Relaxed structures: Cd4Zn2Se5Te

In Cd4Zn2Se5Te, every Cd atom was replaced by Mg, Hg or Pb. Each began in the structure of Cd4Zn2Se5Te, and the atoms and the lattice relaxed within its symmetry.

Cd4Zn2Se5Te (P3m1), relaxed in PBEsol (VASP):
{"group": "P3m1", "cell": {"a": 4.231, "c": 21.048}, "sites": [["Cd", "1b", "1/3", "2/3", 0.0032], ["Cd", "1b", "1/3", "2/3", 0.3431], ["Cd", "1c", "2/3", "1/3", 0.1731], ["Cd", "1c", "2/3", "1/3", 0.8342], ["Se", "1b", "1/3", "2/3", 0.1281], ["Se", "1b", "1/3", "2/3", 0.4684], ["Se", "1c", "2/3", "1/3", 0.2979], ["Se", "1c", "2/3", "1/3", 0.6181], ["Se", "1c", "2/3", "1/3", 0.9582], ["Te", "1b", "1/3", "2/3", 0.7755], ["Zn", "1b", "1/3", "2/3", 0.6506], ["Zn", "1c", "2/3", "1/3", 0.5013]]}

Cd4Zn2Se5Te (P3m1), relaxed in BEEF-vdW (VASP):
{"group": "P3m1", "cell": {"a": 4.345, "c": 21.616}, "sites": [["Cd", "1b", "1/3", "2/3", 0.0031], ["Cd", "1b", "1/3", "2/3", 0.3428], ["Cd", "1c", "2/3", "1/3", 0.1728], ["Cd", "1c", "2/3", "1/3", 0.834], ["Se", "1b", "1/3", "2/3", 0.1279], ["Se", "1b", "1/3", "2/3", 0.4681], ["Se", "1c", "2/3", "1/3", 0.2977], ["Se", "1c", "2/3", "1/3", 0.6181], ["Se", "1c", "2/3", "1/3", 0.9582], ["Te", "1b", "1/3", "2/3", 0.776], ["Zn", "1b", "1/3", "2/3", 0.6513], ["Zn", "1c", "2/3", "1/3", 0.5018]]}

Cd4Zn2Se5Te (P3m1), relaxed in PBE0 (VASP):
{"group": "P3m1", "cell": {"a": 4.27, "c": 21.199}, "sites": [["Cd", "1b", "1/3", "2/3", 0.003], ["Cd", "1b", "1/3", "2/3", 0.3425], ["Cd", "1c", "2/3", "1/3", 0.1727], ["Cd", "1c", "2/3", "1/3", 0.8341], ["Se", "1b", "1/3", "2/3", 0.1281], ["Se", "1b", "1/3", "2/3", 0.4679], ["Se", "1c", "2/3", "1/3", 0.2977], ["Se", "1c", "2/3", "1/3", 0.6182], ["Se", "1c", "2/3", "1/3", 0.9585], ["Te", "1b", "1/3", "2/3", 0.7763], ["Zn", "1b", "1/3", "2/3", 0.6511], ["Zn", "1c", "2/3", "1/3", 0.5016]]}

Mg4Zn2Se5Te (P3m1), relaxed in PBEsol (VASP):
{"group": "P3m1", "cell": {"a": 4.171, "c": 20.619}, "sites": [["Mg", "1b", "1/3", "2/3", 0.0048], ["Mg", "1b", "1/3", "2/3", 0.3379], ["Mg", "1c", "2/3", "1/3", 0.1714], ["Mg", "1c", "2/3", "1/3", 0.8383], ["Se", "1b", "1/3", "2/3", 0.1293], ["Se", "1b", "1/3", "2/3", 0.4631], ["Se", "1c", "2/3", "1/3", 0.2958], ["Se", "1c", "2/3", "1/3", 0.6176], ["Se", "1c", "2/3", "1/3", 0.9627], ["Te", "1b", "1/3", "2/3", 0.7798], ["Zn", "1b", "1/3", "2/3", 0.6524], ["Zn", "1c", "2/3", "1/3", 0.4986]]}

Mg4Zn2Se5Te (P3m1), relaxed in BEEF-vdW (VASP):
{"group": "P3m1", "cell": {"a": 4.25, "c": 20.922}, "sites": [["Mg", "1b", "1/3", "2/3", 0.005], ["Mg", "1b", "1/3", "2/3", 0.3357], ["Mg", "1c", "2/3", "1/3", 0.1704], ["Mg", "1c", "2/3", "1/3", 0.8396], ["Se", "1b", "1/3", "2/3", 0.1292], ["Se", "1b", "1/3", "2/3", 0.4605], ["Se", "1c", "2/3", "1/3", 0.2946], ["Se", "1c", "2/3", "1/3", 0.6178], ["Se", "1c", "2/3", "1/3", 0.9638], ["Te", "1b", "1/3", "2/3", 0.783], ["Zn", "1b", "1/3", "2/3", 0.6543], ["Zn", "1c", "2/3", "1/3", 0.4977]]}

Hg4Zn2Se5Te (P3m1), relaxed in PBEsol (VASP):
{"group": "P3m1", "cell": {"a": 4.256, "c": 21.179}, "sites": [["Hg", "1b", "1/3", "2/3", 0.0027], ["Hg", "1b", "1/3", "2/3", 0.3447], ["Hg", "1c", "2/3", "1/3", 0.1735], ["Hg", "1c", "2/3", "1/3", 0.8334], ["Se", "1b", "1/3", "2/3", 0.1275], ["Se", "1b", "1/3", "2/3", 0.4702], ["Se", "1c", "2/3", "1/3", 0.2984], ["Se", "1c", "2/3", "1/3", 0.6183], ["Se", "1c", "2/3", "1/3", 0.9567], ["Te", "1b", "1/3", "2/3", 0.7744], ["Zn", "1b", "1/3", "2/3", 0.6499], ["Zn", "1c", "2/3", "1/3", 0.5021]]}

Hg4Zn2Se5Te (P3m1), relaxed in BEEF-vdW (VASP):
{"group": "P3m1", "cell": {"a": 4.378, "c": 21.876}, "sites": [["Hg", "1b", "1/3", "2/3", 0.0028], ["Hg", "1b", "1/3", "2/3", 0.3453], ["Hg", "1c", "2/3", "1/3", 0.1738], ["Hg", "1c", "2/3", "1/3", 0.8328], ["Se", "1b", "1/3", "2/3", 0.1272], ["Se", "1b", "1/3", "2/3", 0.4705], ["Se", "1c", "2/3", "1/3", 0.2984], ["Se", "1c", "2/3", "1/3", 0.618], ["Se", "1c", "2/3", "1/3", 0.956], ["Te", "1b", "1/3", "2/3", 0.7738], ["Zn", "1b", "1/3", "2/3", 0.6502], ["Zn", "1c", "2/3", "1/3", 0.5029]]}

Pb4Zn2Se5Te (P3m1), unstable to distortion according to a learned potential, relaxed in PBEsol (VASP):
{"group": "P3m1", "cell": {"a": 4.136, "c": 26.069}, "sites": [["Pb", "1b", "1/3", "2/3", 0.3663], ["Pb", "1b", "1/3", "2/3", 0.9986], ["Pb", "1c", "2/3", "1/3", 0.1826], ["Pb", "1c", "2/3", "1/3", 0.814], ["Se", "1b", "1/3", "2/3", 0.1242], ["Se", "1b", "1/3", "2/3", 0.4951], ["Se", "1c", "2/3", "1/3", 0.3074], ["Se", "1c", "2/3", "1/3", 0.6182], ["Se", "1c", "2/3", "1/3", 0.9403], ["Te", "1b", "1/3", "2/3", 0.7457], ["Zn", "1b", "1/3", "2/3", 0.6396], ["Zn", "1c", "2/3", "1/3", 0.5197]]}

Pb4Zn2Se5Te (P3m1), unstable to distortion according to a learned potential, relaxed in BEEF-vdW (VASP):
{"group": "P3m1", "cell": {"a": 4.255, "c": 27.026}, "sites": [["Pb", "1b", "1/3", "2/3", 0.3653], ["Pb", "1b", "1/3", "2/3", 0.9976], ["Pb", "1c", "2/3", "1/3", 0.1815], ["Pb", "1c", "2/3", "1/3", 0.8128], ["Se", "1b", "1/3", "2/3", 0.1252], ["Se", "1b", "1/3", "2/3", 0.4957], ["Se", "1c", "2/3", "1/3", 0.3086], ["Se", "1c", "2/3", "1/3", 0.6186], ["Se", "1c", "2/3", "1/3", 0.9412], ["Te", "1b", "1/3", "2/3", 0.7467], ["Zn", "1b", "1/3", "2/3", 0.6392], ["Zn", "1c", "2/3", "1/3", 0.5194]]}

Pb4Zn2Se5Te (P3m1), unstable to distortion according to a learned potential, relaxed in PBE0 (VASP):
{"group": "P3m1", "cell": {"a": 4.153, "c": 27.12}, "sites": [["Pb", "1b", "1/3", "2/3", 0.3661], ["Pb", "1b", "1/3", "2/3", 0.9961], ["Pb", "1c", "2/3", "1/3", 0.1812], ["Pb", "1c", "2/3", "1/3", 0.81], ["Se", "1b", "1/3", "2/3", 0.1256], ["Se", "1b", "1/3", "2/3", 0.4988], ["Se", "1c", "2/3", "1/3", 0.3102], ["Se", "1c", "2/3", "1/3", 0.6194], ["Se", "1c", "2/3", "1/3", 0.9405], ["Te", "1b", "1/3", "2/3", 0.7451], ["Zn", "1b", "1/3", "2/3", 0.6375], ["Zn", "1c", "2/3", "1/3", 0.5212]]}

Pb4Zn2Se5Te (P3m1), held on the lattice of Cd4Zn2Se5Te, relaxed in r2SCAN (VASP):
{"group": "P3m1", "cell": {"a": 4.265, "c": 21.188}, "sites": [["Pb", "1b", "1/3", "2/3", 0.0008], ["Pb", "1b", "1/3", "2/3", 0.3685], ["Pb", "1c", "2/3", "1/3", 0.1844], ["Pb", "1c", "2/3", "1/3", 0.8157], ["Se", "1b", "1/3", "2/3", 0.1302], ["Se", "1b", "1/3", "2/3", 0.4999], ["Se", "1c", "2/3", "1/3", 0.313], ["Se", "1c", "2/3", "1/3", 0.6187], ["Se", "1c", "2/3", "1/3", 0.9468], ["Te", "1b", "1/3", "2/3", 0.744], ["Zn", "1b", "1/3", "2/3", 0.6229], ["Zn", "1c", "2/3", "1/3", 0.5068]]}

Pb4Zn2Se5Te (P3m1), held on the lattice of Cd4Zn2Se5Te, relaxed in PBEsol (VASP):
{"group": "P3m1", "cell": {"a": 4.229, "c": 21.074}, "sites": [["Pb", "1b", "1/3", "2/3", 0.001], ["Pb", "1b", "1/3", "2/3", 0.37], ["Pb", "1c", "2/3", "1/3", 0.1852], ["Pb", "1c", "2/3", "1/3", 0.8156], ["Se", "1b", "1/3", "2/3", 0.1299], ["Se", "1b", "1/3", "2/3", 0.5011], ["Se", "1c", "2/3", "1/3", 0.3132], ["Se", "1c", "2/3", "1/3", 0.6189], ["Se", "1c", "2/3", "1/3", 0.946], ["Te", "1b", "1/3", "2/3", 0.7434], ["Zn", "1b", "1/3", "2/3", 0.6221], ["Zn", "1c", "2/3", "1/3", 0.5052]]}

Pb4Zn2Se5Te (P3m1), held on the lattice of Cd4Zn2Se5Te, relaxed in BEEF-vdW (VASP):
{"group": "P3m1", "cell": {"a": 4.343, "c": 21.639}, "sites": [["Pb", "1b", "1/3", "2/3", 0.0007], ["Pb", "1b", "1/3", "2/3", 0.368], ["Pb", "1c", "2/3", "1/3", 0.1841], ["Pb", "1c", "2/3", "1/3", 0.8157], ["Se", "1b", "1/3", "2/3", 0.1298], ["Se", "1b", "1/3", "2/3", 0.4991], ["Se", "1c", "2/3", "1/3", 0.3126], ["Se", "1c", "2/3", "1/3", 0.6195], ["Se", "1c", "2/3", "1/3", 0.9464], ["Te", "1b", "1/3", "2/3", 0.7446], ["Zn", "1b", "1/3", "2/3", 0.6234], ["Zn", "1c", "2/3", "1/3", 0.508]]}
